Relaxed structures: La3Ru2

In La3Ru2, one La atom in 18 was replaced by K, Sr or Zr. All runs used one cell of 30 atoms, in which the atoms and the lattice relaxed.

La3Ru2 (R-3c), relaxed in HISS:
{"group": "R-3c", "cell": {"a": 7.197, "c": 18.961}, "sites": [["La", "18e", 0, 0.3306, 0.75], ["Ru", "12c", 0, 0, 0.1686]]}

La3Ru2 (R-3c), relaxed in HSE06:
{"group": "R-3c", "cell": {"a": 7.204, "c": 18.899}, "sites": [["La", "18e", 0, 0.3298, 0.75], ["Ru", "12c", 0, 0, 0.1688]]}

K substituting for La in La3Ru2 (R-3c), 1 in 18, relaxed in r2SCAN:
{"group": "C2", "cell": {"a": 12.784, "b": 7.301, "c": 18.565, "beta": 91.01}, "sites": [["K", "2b", 0, 0.3004, 0.5], ["La", "2a", 0, 0.9804, 0], ["La", "4c", 0.0021, 0.3114, 0.1677], ["La", "4c", 0.0083, 0.9767, 0.3379], ["La", "4c", 0.1534, 0.505, 0.6687], ["La", "4c", 0.1572, 0.5053, 0.0014], ["La", "4c", 0.1692, 0.8414, 0.8346], ["La", "4c", 0.1778, 0.8439, 0.1662], ["La", "4c", 0.1782, 0.5126, 0.327], ["La", "4c", 0.18, 0.8181, 0.5025], ["Ru", "4c", 0.0026, 0.6651, 0.0806], ["Ru", "4c", 0.0238, 0.7206, 0.42], ["Ru", "4c", 0.1632, 0.1648, 0.9037], ["Ru", "4c", 0.1649, 0.1585, 0.7357], ["Ru", "4c", 0.1702, 0.1558, 0.2445], ["Ru", "4c", 0.2093, 0.1805, 0.4038]]}

K substituting for La in La3Ru2 (R-3c), 1 in 18, relaxed in PBEsol:
{"group": "C2", "cell": {"a": 12.449, "b": 7.115, "c": 18.439, "beta": 90.96}, "sites": [["K", "2b", 0, 0.2974, 0.5], ["La", "2a", 0, 0.9936, 0], ["La", "4c", 0.0051, 0.977, 0.3372], ["La", "4c", 0.0064, 0.3211, 0.1671], ["La", "4c", 0.1496, 0.4994, 0.6686], ["La", "4c", 0.1641, 0.5001, 0.0007], ["La", "4c", 0.1667, 0.8312, 0.834], ["La", "4c", 0.1722, 0.8418, 0.1659], ["La", "4c", 0.174, 0.5157, 0.3291], ["La", "4c", 0.183, 0.8335, 0.5018], ["Ru", "4c", 0.0027, 0.6648, 0.0807], ["Ru", "4c", 0.0194, 0.7131, 0.4201], ["Ru", "4c", 0.1625, 0.1596, 0.7432], ["Ru", "4c", 0.1639, 0.1656, 0.9081], ["Ru", "4c", 0.1693, 0.1575, 0.2488], ["Ru", "4c", 0.2063, 0.1739, 0.4048]]}

K substituting for La in La3Ru2 (R-3c), 1 in 18, relaxed in HSE06:
{"group": "C2", "cell": {"a": 12.675, "b": 7.229, "c": 18.77, "beta": 90.98}, "sites": [["K", "2b", 0, 0.2992, 0.5], ["La", "2a", 0, 0.9842, 0], ["La", "4c", 0.003, 0.3139, 0.1671], ["La", "4c", 0.0083, 0.9724, 0.3378], ["La", "4c", 0.1512, 0.5041, 0.6702], ["La", "4c", 0.1592, 0.5049, 0.001], ["La", "4c", 0.1689, 0.8384, 0.8341], ["La", "4c", 0.1766, 0.8401, 0.1655], ["La", "4c", 0.1778, 0.5146, 0.3262], ["La", "4c", 0.1826, 0.8198, 0.5026], ["Ru", "4c", 0.0024, 0.6648, 0.0805], ["Ru", "4c", 0.0195, 0.7152, 0.4153], ["Ru", "4c", 0.1636, 0.1665, 0.9064], ["Ru", "4c", 0.1657, 0.1605, 0.7421], ["Ru", "4c", 0.1709, 0.1587, 0.2539], ["Ru", "4c", 0.2101, 0.1843, 0.409]]}

Sr substituting for La in La3Ru2 (R-3c), 1 in 18, relaxed in r2SCAN:
{"group": "C2", "cell": {"a": 12.707, "b": 7.299, "c": 18.721, "beta": 90.4}, "sites": [["La", "2a", 0, 0.984, 0], ["La", "4c", 0.0011, 0.3202, 0.8324], ["La", "4c", 0.005, 0.9927, 0.3329], ["La", "4c", 0.1588, 0.5042, 0.0008], ["La", "4c", 0.1628, 0.8237, 0.4986], ["La", "4c", 0.1689, 0.5046, 0.6675], ["La", "4c", 0.17, 0.8403, 0.8352], ["La", "4c", 0.174, 0.8372, 0.166], ["La", "4c", 0.1777, 0.4977, 0.331], ["Ru", "4c", 0.0006, 0.6642, 0.0795], ["Ru", "4c", 0.0154, 0.7081, 0.4194], ["Ru", "4c", 0.1652, 0.1591, 0.7355], ["Ru", "4c", 0.1655, 0.163, 0.9038], ["Ru", "4c", 0.1677, 0.158, 0.2331], ["Ru", "4c", 0.1872, 0.1712, 0.3972], ["Sr", "2b", 0, 0.3278, 0.5]]}

Sr substituting for La in La3Ru2 (R-3c), 1 in 18, relaxed in PBEsol:
{"group": "C2", "cell": {"a": 12.411, "b": 7.094, "c": 18.545, "beta": 90.45}, "sites": [["La", "2a", 0, 0.9972, 0], ["La", "4c", 0.0024, 0.9852, 0.3338], ["La", "4c", 0.0034, 0.3276, 0.1674], ["La", "4c", 0.1604, 0.4992, 0.6677], ["La", "4c", 0.1653, 0.4993, 0.0006], ["La", "4c", 0.1678, 0.8301, 0.8342], ["La", "4c", 0.1692, 0.8378, 0.1656], ["La", "4c", 0.1721, 0.5075, 0.3315], ["La", "4c", 0.1734, 0.8289, 0.5015], ["Ru", "4c", 0.0011, 0.6649, 0.0802], ["Ru", "4c", 0.0138, 0.7025, 0.4183], ["Ru", "4c", 0.1633, 0.1621, 0.7451], ["Ru", "4c", 0.1658, 0.1654, 0.9095], ["Ru", "4c", 0.1687, 0.1625, 0.2456], ["Ru", "4c", 0.1906, 0.169, 0.4059], ["Sr", "2b", 0, 0.3186, 0.5]]}

Sr substituting for La in La3Ru2 (R-3c), 1 in 18, relaxed in HSE06:
{"group": "C2", "cell": {"a": 12.589, "b": 7.234, "c": 18.893, "beta": 90.33}, "sites": [["La", "2a", 0, 0.9878, 0], ["La", "4c", 0, 0.3224, 0.1672], ["La", "4c", 0.0035, 0.9947, 0.3327], ["La", "4c", 0.1608, 0.5033, 0.0004], ["La", "4c", 0.1622, 0.8264, 0.4989], ["La", "4c", 0.1685, 0.5044, 0.6669], ["La", "4c", 0.1694, 0.8373, 0.8351], ["La", "4c", 0.1715, 0.8376, 0.166], ["La", "4c", 0.1776, 0.5002, 0.3307], ["Ru", "4c", 0.0007, 0.6645, 0.0793], ["Ru", "4c", 0.0141, 0.7052, 0.4198], ["Ru", "4c", 0.1658, 0.1637, 0.9063], ["Ru", "4c", 0.1662, 0.1575, 0.2376], ["Ru", "4c", 0.167, 0.1566, 0.7409], ["Ru", "4c", 0.1862, 0.1684, 0.3981], ["Sr", "2b", 0, 0.3282, 0.5]]}

Zr substituting for La in La3Ru2 (R-3c), 1 in 18, relaxed in r2SCAN:
{"group": "C2", "cell": {"a": 12.584, "b": 7.187, "c": 18.655, "beta": 90.36}, "sites": [["La", "2b", 0, 0.3328, 0.5], ["La", "4c", 0.002, 0.3197, 0.8393], ["La", "4c", 0.0053, 0.9965, 0.6681], ["La", "4c", 0.1624, 0.5024, 0.9996], ["La", "4c", 0.1632, 0.8431, 0.1651], ["La", "4c", 0.1636, 0.4958, 0.6699], ["La", "4c", 0.1655, 0.5067, 0.3316], ["La", "4c", 0.1667, 0.8332, 0.4996], ["La", "4c", 0.1726, 0.8385, 0.8409], ["Ru", "4c", 0.0008, 0.6645, 0.586], ["Ru", "4c", 0.0074, 0.6882, 0.9166], ["Ru", "4c", 0.1537, 0.1606, 0.0712], ["Ru", "4c", 0.1617, 0.1657, 0.2343], ["Ru", "4c", 0.1678, 0.161, 0.7411], ["Ru", "4c", 0.1682, 0.165, 0.5778], ["Zr", "2a", 0, 0.9853, 0]]}

Zr substituting for La in La3Ru2 (R-3c), 1 in 18, relaxed in PBEsol:
{"group": "C2", "cell": {"a": 12.249, "b": 7.042, "c": 18.533, "beta": 90.49}, "sites": [["La", "2b", 0, 0.3251, 0.5], ["La", "4c", 0.0015, 0.9947, 0.3324], ["La", "4c", 0.0082, 0.3262, 0.8388], ["La", "4c", 0.1613, 0.4986, 0.3315], ["La", "4c", 0.1635, 0.8309, 0.1658], ["La", "4c", 0.1666, 0.506, 0.6697], ["La", "4c", 0.1671, 0.499, 0.0004], ["La", "4c", 0.1691, 0.8425, 0.8388], ["La", "4c", 0.1704, 0.8356, 0.4999], ["Ru", "4c", 0.0013, 0.6658, 0.5815], ["Ru", "4c", 0.0066, 0.688, 0.9199], ["Ru", "4c", 0.1536, 0.1615, 0.0796], ["Ru", "4c", 0.1613, 0.1641, 0.2422], ["Ru", "4c", 0.168, 0.1666, 0.5858], ["Ru", "4c", 0.1684, 0.1602, 0.7474], ["Zr", "2a", 0, 0.9954, 0]]}

Zr substituting for La in La3Ru2 (R-3c), 1 in 18, relaxed in HISS:
{"group": "C2", "cell": {"a": 12.407, "b": 7.122, "c": 18.893, "beta": 90.45}, "sites": [["La", "2b", 0, 0.3293, 0.5], ["La", "4c", 0.0015, 0.9963, 0.6682], ["La", "4c", 0.0055, 0.3228, 0.8386], ["La", "4c", 0.1635, 0.5006, 0.3318], ["La", "4c", 0.1639, 0.8359, 0.1666], ["La", "4c", 0.1653, 0.5034, 0.0002], ["La", "4c", 0.1665, 0.5007, 0.6696], ["La", "4c", 0.1678, 0.8331, 0.4997], ["La", "4c", 0.17, 0.8401, 0.8395], ["Ru", "4c", 0.0009, 0.6653, 0.5826], ["Ru", "4c", 0.0054, 0.6922, 0.9201], ["Ru", "4c", 0.1519, 0.1584, 0.078], ["Ru", "4c", 0.1622, 0.1647, 0.2425], ["Ru", "4c", 0.1674, 0.1651, 0.5855], ["Ru", "4c", 0.1687, 0.1604, 0.7496], ["Zr", "2a", 0, 0.9927, 0]]}

Zr substituting for La in La3Ru2 (R-3c), 1 in 18, relaxed in HSE06:
{"group": "C2", "cell": {"a": 12.431, "b": 7.132, "c": 18.826, "beta": 90.46}, "sites": [["La", "2b", 0, 0.3313, 0.5], ["La", "4c", 0.0023, 0.9972, 0.6682], ["La", "4c", 0.0049, 0.3226, 0.8387], ["La", "4c", 0.1634, 0.8372, 0.1661], ["La", "4c", 0.1643, 0.5017, 0.3316], ["La", "4c", 0.1649, 0.5029, 0.0001], ["La", "4c", 0.1663, 0.4992, 0.6697], ["La", "4c", 0.167, 0.8327, 0.4997], ["La", "4c", 0.1708, 0.8395, 0.8395], ["Ru", "4c", 0.001, 0.6654, 0.5826], ["Ru", "4c", 0.006, 0.6906, 0.9198], ["Ru", "4c", 0.1524, 0.1592, 0.0771], ["Ru", "4c", 0.1618, 0.1647, 0.2408], ["Ru", "4c", 0.1677, 0.1655, 0.5856], ["Ru", "4c", 0.1686, 0.1605, 0.7485], ["Zr", "2a", 0, 0.9912, 0]]}
